Relaxed structures: Sb4Te5Se

One point defect at a time was put into Sb4Te5Se: Se-on-Sb antisite (site 2 of 4); Sb vacancy (site 3 of 4); Se-on-Te antisite (site 5 of 5). The perfect cell has 30 atoms. Its lattice was held, and the atoms relaxed.

A neutral Se-on-Sb antisite (site 2 of 4) in Sb4Te5Se (P1), 30-atom cell, spin-polarized, relaxed in PBE+D3(BJ) (VASP):
30
Lattice="8.4621 0.0004 0.0064 -0.0076 -4.8816 -9.8745 -2.115 10.9931 -0.0064" pbc="T T T"
Te 0.071 -4.843 -9.854
Te 6.339 -1.209 -9.751
Te -0.006 2.468 -9.743
Te 2.055 6.123 -9.742
Sb 4.229 4.953 -7.972
Sb 4.163 -2.415 -7.852
Sb 2.154 1.129 -7.901
Sb 0.058 -2.479 -7.805
Sb 6.294 1.283 -7.813
Sb -0.018 4.851 -7.811
Se 4.219 0.019 -6.351
Se 6.287 3.668 -6.381
Se -0.003 7.406 -6.271
Te 2.131 3.634 -6.165
Te 0.006 0.024 -6.141
Te 4.226 7.326 -6.149
Te 2.213 -1.232 -3.811
Te -0.393 2.599 -3.766
Te 4.343 2.344 -3.707
Te 6.356 6.131 -3.654
Te 6.337 -1.19 -3.618
Te 2.075 6.129 -3.635
Se 2.281 1.132 -2.572
Sb 6.367 8.571 -1.953
Sb -0.04 4.858 -1.941
Sb 4.218 4.853 -1.896
Sb 2.128 8.561 -1.906
Sb 6.395 1.201 -1.78
Te 2.11 3.583 -0.021
Te 4.262 7.318 -0.035

A neutral Sb vacancy (site 3 of 4) in Sb4Te5Se (P1), 30-atom cell, relaxed in PBE+D3(BJ) (VASP):
29
Lattice="8.4621 0.0004 0.0064 -0.0076 -4.8816 -9.8745 -2.115 10.9931 -0.0064" pbc="T T T"
Te 4.211 2.474 -9.873
Te 2.105 6.113 -9.851
Te 0.014 -4.775 -9.845
Te 6.396 -1.222 -9.837
Te -0.015 2.448 -9.82
Sb 6.357 1.224 -7.861
Sb 4.061 -2.523 -7.766
Sb 2.126 1.105 -7.843
Sb 4.286 4.927 -7.839
Sb -0.067 5.033 -7.82
Se 4.184 -0.039 -6.363
Se 6.338 3.704 -6.375
Se -0.03 7.305 -6.376
Te -0.046 -0.132 -6.257
Te 2.113 3.633 -6.186
Te 4.163 7.316 -6.1
Te 2.18 6.132 -3.766
Te 2.122 -1.227 -3.738
Te 6.35 -1.181 -3.693
Te -0.033 2.468 -3.748
Te 4.297 2.46 -3.699
Te 6.381 6.139 -3.657
Sb 2.126 1.228 -2.04
Sb -0.034 4.899 -1.967
Sb 2.122 8.523 -2.014
Sb 6.349 1.246 -1.937
Sb 6.366 8.633 -1.888
Sb 4.276 4.846 -1.838
Te 2.101 3.63 -0.002

A neutral Se-on-Te antisite (site 5 of 5) in Sb4Te5Se (P1), 30-atom cell, relaxed in PBE+D3(BJ) (VASP):
30
Lattice="8.4621 0.0004 0.0064 -0.0076 -4.8816 -9.8745 -2.115 10.9931 -0.0064" pbc="T T T"
Te 4.231 2.431 -9.873
Te 6.336 -1.204 -9.795
Te -0.017 2.447 -9.796
Se 2.091 6.119 -9.786
Sb 0.041 -2.47 -7.867
Sb 4.179 -2.48 -7.936
Sb 2.163 1.183 -7.858
Sb 6.292 1.262 -7.87
Sb 4.229 4.886 -7.919
Sb 0.002 4.951 -7.938
Se 6.332 3.744 -6.465
Se 4.213 -0.07 -6.425
Se -0.005 7.332 -6.398
Te -0.005 -0.007 -6.164
Te 2.114 3.669 -6.167
Te 4.224 7.324 -6.181
Te 2.155 -1.235 -3.696
Te 6.302 -1.192 -3.652
Te 4.264 2.42 -3.704
Te 6.383 6.088 -3.724
Te -0.034 2.409 -3.58
Te 2.079 6.197 -3.628
Sb 4.243 4.885 -1.998
Sb 6.36 8.54 -1.995
Sb 2.17 1.188 -1.92
Sb 6.288 1.207 -1.861
Sb -0.013 4.9 -1.922
Sb 2.104 8.621 -1.866
Te 2.123 3.663 -0.007
Te -2.105 10.984 -0.012
